Relaxed structures: ZrTiO4

Films of ZrTiO4 with (010) faces were cut to different thicknesses. Each has the bulk's composition, and bare surfaces. Indices refer to the conventional cell of the ordered crystal (Pc). The in-plane lattice was held at the bulk's, and all atoms relaxed.

ZrTiO4 (Pc), relaxed in LDA (Quantum ESPRESSO):
{"group": "Pc", "cell": {"a": 4.904, "b": 4.908, "c": 5.284, "beta": 96.41}, "sites": [["O", "2a", 0.0475, 0.0441, 0.3917], ["O", "2a", 0.432, 0.4391, 0.405], ["O", "2a", 0.5566, 0.0492, 0.0466], ["O", "2a", 0.92, 0.4548, 0.6368], ["Ti", "2a", 0.7543, 0.2774, 0.3034], ["Zr", "2a", 0.2897, 0.217, 0.7166]]}

The (010) surface of ZrTiO4 (Pc), 4.9 Å film, relaxed in LDA (Quantum ESPRESSO):
12
Lattice="5.2839 0.0012 0 -0.5487 4.8738 0 0 0 17.4861" pbc="T T F"
O 2.681 0.123 6.684
O 4.97 2.315 6.684
Ti 3.826 1.219 7.549
Zr 0.91 3.656 7.62
O 2.534 2.485 8.215
O 4.569 4.827 8.215
O -0.108 2.485 9.271
O 1.927 4.826 9.271
Ti 1.184 1.219 9.937
Zr 3.551 3.656 9.866
O 0.039 0.123 10.803
O 2.328 2.315 10.803

The (010) surface of ZrTiO4 (Pc), 9.8 Å film, relaxed in LDA (Quantum ESPRESSO):
24
Lattice="5.2839 0.0012 0 -0.5487 4.8738 0 0 0 22.4055" pbc="T T F"
O 3.128 0.42 6.453
O -0.023 2.711 6.511
Zr 1.364 4.031 7.29
Ti 4.211 1.605 7.391
O 0.283 0.274 7.875
O 2.63 2.63 8.048
O 4.69 2.089 9.195
O 1.879 4.761 9.172
Ti 0.804 0.831 9.645
Zr 3.146 3.247 10.033
O 4.76 4.458 10.647
O 1.542 2.192 10.686
O 4.184 2.193 11.719
O 2.118 4.458 11.758
Zr 0.504 3.246 12.372
Ti 3.446 0.832 12.761
O 2.048 2.088 13.21
O 4.521 4.762 13.234
O -0.012 2.63 14.358
O 2.925 0.274 14.531
Ti 1.569 1.604 15.014
Zr 4.006 4.032 15.115
O 2.619 2.712 15.895
O 0.486 0.42 15.952

The (010) surface of ZrTiO4 (Pc), 14.8 Å film, relaxed in LDA (Quantum ESPRESSO):
36
Lattice="5.2839 0.0012 0 -0.5487 4.8738 0 0 0 27.3249" pbc="T T F"
O 2.156 4.838 6.532
O 4.923 2.172 6.658
Ti 3.761 1.011 7.515
Zr 0.891 3.502 7.53
O 2.515 2.327 8.277
O 4.638 4.734 8.252
O 2.081 4.797 9.019
O 0.01 2.394 9.149
Ti 1.331 1.188 9.695
Zr 3.678 3.64 9.997
O 0.011 4.8 10.769
O 2.101 2.34 10.909
O 2.731 4.782 11.494
O 4.578 2.497 11.558
Zr 0.992 3.649 12.272
Ti 3.467 1.407 12.583
O 1.672 0.598 13.312
O 2.627 2.946 13.392
O -0.015 2.945 13.933
O 4.314 0.598 14.013
Ti 0.826 1.407 14.742
Zr 3.634 3.65 15.053
O 1.936 2.497 15.767
O 0.089 4.782 15.831
O 4.743 2.34 16.415
O 2.653 4.8 16.556
Zr 1.036 3.64 17.328
Ti 3.973 1.189 17.63
O 2.652 2.395 18.176
O 4.723 4.797 18.306
O -0.127 2.327 19.048
O 1.996 4.734 19.073
Ti 1.119 1.011 19.81
Zr 3.533 3.502 19.795
O 2.281 2.172 20.666
O -0.486 4.838 20.793
